Relaxed structures: Pt2GeSi

A uniaxial stress strained Pt2GeSi along [010]. Positive strain is tensile. Indices refer to the conventional cell of the ordered crystal (Pmc21). The atoms and the rest of the lattice relaxed, so that the only stress is the imposed one.

Pt2GeSi (Pmc21), -1.5% uniaxial strain along [010], relaxed in PBE (VASP):
{"group": "Pmc2_1", "cell": {"a": 3.715, "b": 6.006, "c": 5.767}, "sites": [["Ge", "2a", 0, 0.3415, 0.1826], ["Pt", "2a", 0, 0.0463, 0.4928], ["Pt", "2b", 0.5, 0.4305, 0.5065], ["Si", "2b", 0.5, 0.1638, 0.8181]]}

Pt2GeSi (Pmc21), -3% uniaxial strain along [010], relaxed in PBE (VASP):
{"group": "Pmc2_1", "cell": {"a": 3.746, "b": 5.915, "c": 5.782}, "sites": [["Ge", "2a", 0, 0.3446, 0.1824], ["Pt", "2a", 0, 0.046, 0.4923], ["Pt", "2b", 0.5, 0.4295, 0.5055], ["Si", "2b", 0.5, 0.1625, 0.8198]]}

Pt2GeSi (Pmc21), -4.5% uniaxial strain along [010], relaxed in PBE (VASP):
{"group": "Pmc2_1", "cell": {"a": 3.777, "b": 5.823, "c": 5.804}, "sites": [["Ge", "2a", 0, 0.348, 0.1824], ["Pt", "2a", 0, 0.0456, 0.4914], ["Pt", "2b", 0.5, 0.4284, 0.5047], ["Si", "2b", 0.5, 0.1613, 0.8215]]}

Pt2GeSi (Pmc21), -4.5% uniaxial strain along [010], other dimensions held, relaxed in PBE (VASP):
{"group": "Pmc2_1", "cell": {"a": 3.688, "b": 5.823, "c": 5.749}, "sites": [["Ge", "2a", 0, 0.3442, 0.1812], ["Pt", "2a", 0, 0.0488, 0.4976], ["Pt", "2b", 0.5, 0.4301, 0.5008], ["Si", "2b", 0.5, 0.1628, 0.8204]]}
